Relaxed structures: GeSi3C3Sn

Films of GeSi3C3Sn with (11-20) faces were cut to different thicknesses. Each has the bulk's composition, and bare surfaces. Indices refer to the conventional cell of the ordered crystal (P3m1). The in-plane lattice was held at the bulk's, and all atoms relaxed.

GeSi3C3Sn (P3m1), relaxed in PBEsol (GPAW):
{"group": "P3m1", "cell": {"a": 3.348, "c": 11.503}, "sites": [["C", "1a", 0, 0, 0.5052], ["C", "1a", 0, 0, 0.983], ["C", "1c", "2/3", "1/3", 0.771], ["Ge", "1b", "1/3", "2/3", 0.2532], ["Si", "1a", 0, 0, 0.1476], ["Si", "1b", "1/3", "2/3", 0.4602], ["Si", "1c", "2/3", "1/3", 0.9332], ["Sn", "1a", 0, 0, 0.6985]]}

The (11-20) surface of GeSi3C3Sn (P3m1), 5.0 Å film, relaxed in PBEsol (GPAW):
24
Lattice="11.5028 0 0 0 5.7986 0 0 0 16.3473" pbc="T T F"
Ge 8.612 0.629 5.798
Sn 3.502 2.861 6.393
C 2.547 4.737 6.584
Si 9.741 2.607 6.669
C 0.017 2.952 6.759
Si 0.809 4.609 6.874
Si 6.554 1.276 6.975
C 5.549 2.808 7.385
Sn 3.466 0.034 8.174
C 0.114 0.094 8.174
C 5.634 0.102 8.174
Si 9.758 0.489 8.174
Si 0.795 1.927 8.174
C 2.628 1.964 8.174
Ge 8.67 4.163 8.174
Si 6.358 4.257 8.174
C 5.549 2.808 8.962
Si 6.554 1.276 9.372
Si 0.809 4.609 9.473
C 0.017 2.952 9.588
Si 9.741 2.607 9.678
C 2.547 4.737 9.763
Sn 3.502 2.861 9.954
Ge 8.612 0.629 10.55

The (11-20) surface of GeSi3C3Sn (P3m1), 6.7 Å film, relaxed in PBEsol (GPAW):
32
Lattice="11.5028 0 0 0 5.7986 0 0 0 18.0209" pbc="T T F"
Ge 8.626 0.674 5.682
C 2.526 4.775 6.475
Si 9.734 2.573 6.606
Sn 3.573 2.974 6.557
C 0.008 2.926 6.801
C 5.689 2.859 6.802
Si 0.816 4.55 6.943
Si 6.54 1.271 7.005
Si 9.75 0.289 7.945
Sn 3.474 0.024 8.071
Ge 8.605 3.996 8.139
C 0.134 0.022 8.163
C 5.678 0.045 8.158
Si 0.746 1.905 8.17
C 2.624 1.946 8.176
Si 6.2 3.962 8.194
Si 6.2 1.063 9.827
C 2.624 4.845 9.845
Ge 8.605 1.097 9.882
C 0.134 2.921 9.858
Sn 3.474 2.923 9.95
C 5.678 2.944 9.863
Si 0.746 4.804 9.85
Si 9.75 3.188 10.076
Si 6.54 4.17 11.016
Si 0.816 1.65 11.078
C 0.008 0.027 11.22
C 5.689 5.758 11.219
Si 9.734 5.472 11.415
Sn 3.573 0.074 11.464
C 2.526 1.876 11.546
Ge 8.626 3.574 12.339

The (11-20) surface of GeSi3C3Sn (P3m1), 8.4 Å film, relaxed in PBEsol (GPAW):
40
Lattice="11.5028 0 0 0 5.7986 0 0 0 19.6946" pbc="T T F"
Ge 8.577 0.566 5.778
Sn 3.515 2.864 6.325
C 2.531 4.733 6.531
Si 9.783 2.507 6.576
C 5.647 2.825 6.845
C 0.022 2.913 6.817
Si 0.833 4.555 6.959
Si 6.519 1.28 7.072
Si 9.796 0.269 7.993
Ge 8.583 4.014 8.001
Sn 3.458 0.028 8.071
C 2.657 1.968 8.132
C 0.16 0.039 8.242
C 5.672 0.022 8.247
Si 0.796 1.93 8.21
Si 6.173 3.93 8.218
Si 6.149 1.063 9.847
Ge 8.588 1.094 9.847
C 0.2 2.918 9.847
Sn 3.474 2.948 9.847
C 5.692 3.002 9.847
Si 9.823 3.114 9.847
Si 0.779 4.852 9.847
C 2.655 4.901 9.847
C 5.672 0.022 11.447
C 0.16 0.039 11.452
Si 0.796 1.93 11.485
Si 6.173 3.93 11.477
Sn 3.458 0.028 11.623
C 2.657 1.968 11.562
Si 9.796 0.269 11.701
Ge 8.583 4.014 11.693
Si 6.519 1.28 12.623
Si 0.833 4.555 12.735
C 5.647 2.825 12.85
C 0.022 2.913 12.878
Si 9.783 2.507 13.119
C 2.531 4.733 13.164
Sn 3.515 2.864 13.37
Ge 8.577 0.566 13.917
